Relaxed structures: PtSeTe

Films of PtSeTe with (10-10) faces were cut to different thicknesses. Each has the bulk's composition, and bare surfaces. The in-plane lattice was held at the bulk's, and all atoms relaxed.

PtSeTe (P-3m1), relaxed in PBEsol:
{"group": "P-3m1", "cell": {"a": 3.914, "c": 9.868}, "sites": [["Pt", "1a", 0, 0, 0], ["Pt", "1b", 0, 0, 0.5], ["Se", "2d", "1/3", "2/3", 0.879], ["Te", "2d", "1/3", "2/3", 0.3571]]}

The (10-10) surface of PtSeTe (P-3m1), 6.8 Å film, relaxed in PBEsol:
12
Lattice="3.9145 0 0 0 9.8679 0 0 0 18.6591" pbc="T T F"
Te 0 3.463 6.652
Se 0 8.622 6.845
Pt 1.957 4.91 7.639
Pt 1.957 0.03 7.71
Se 0 1.393 8.444
Te 0 6.414 8.502
Te 1.957 3.454 10.157
Se 1.957 8.475 10.215
Pt 0 9.837 10.949
Pt 0 4.958 11.02
Se 1.957 1.246 11.814
Te 1.957 6.405 12.007

The (10-10) surface of PtSeTe (P-3m1), 10.2 Å film, relaxed in PBEsol:
18
Lattice="3.9145 0 0 0 9.8679 0 0 0 22.0546" pbc="T T F"
Te 0 3.411 6.578
Se 0 8.582 6.776
Pt 1.957 4.85 7.582
Pt 1.957 9.85 7.658
Se 0 1.341 8.396
Te 0 6.363 8.45
Te 1.957 3.471 10.051
Se 1.957 8.559 10.169
Pt 0 0 11.027
Pt 0 4.934 11.027
Se 1.957 1.309 11.886
Te 1.957 6.397 12.003
Te 0 3.505 13.605
Se 0 8.527 13.659
Pt 1.957 0.018 14.397
Pt 1.957 5.018 14.473
Se 0 1.285 15.279
Te 0 6.457 15.477

The (10-10) surface of PtSeTe (P-3m1), 13.6 Å film, relaxed in PBEsol:
24
Lattice="3.9145 0 0 0 9.8679 0 0 0 25.4501" pbc="T T F"
Te 0 3.298 6.61
Se 0 8.552 6.754
Pt 1.957 4.741 7.574
Pt 1.957 9.702 7.778
Te 0 6.268 8.465
Se 0 1.088 8.727
Te 1.957 3.455 9.932
Se 1.957 8.48 10.105
Pt 0 4.868 10.975
Pt 0 9.764 11.057
Se 1.957 1.203 11.988
Te 1.957 6.318 12.014
Te 0 3.55 13.436
Se 0 8.665 13.462
Pt 1.957 0.104 14.393
Pt 1.957 5 14.475
Se 0 1.387 15.345
Te 0 6.413 15.518
Se 1.957 8.78 16.723
Te 1.957 3.6 16.985
Pt 0 0.166 17.672
Pt 0 5.127 17.876
Se 1.957 1.316 18.696
Te 1.957 6.569 18.84

The (10-10) surface of PtSeTe (P-3m1), 17.0 Å film, relaxed in PBEsol:
30
Lattice="3.9145 0 0 0 9.8679 0 0 0 28.8456" pbc="T T F"
Te 0 3.368 6.548
Se 0 8.661 6.761
Pt 1.957 4.756 7.569
Pt 1.957 9.734 7.84
Te 0 6.27 8.499
Se 0 1.102 8.822
Te 1.957 3.495 9.889
Se 1.957 8.541 10.109
Pt 0 4.88 10.961
Pt 0 9.782 11.115
Se 1.957 1.174 12.13
Te 1.957 6.306 12.055
Te 0 3.526 13.303
Se 0 8.618 13.398
Pt 1.957 0 14.423
Pt 1.957 4.934 14.423
Se 0 1.25 15.448
Te 0 6.341 15.542
Se 1.957 8.694 16.715
Te 1.957 3.562 16.79
Pt 0 0.085 17.731
Pt 0 4.988 17.885
Se 1.957 1.326 18.737
Te 1.957 6.372 18.957
Se 0 8.766 20.023
Te 0 3.598 20.347
Pt 1.957 0.134 21.005
Pt 1.957 5.112 21.277
Se 0 1.207 22.084
Te 0 6.5 22.297
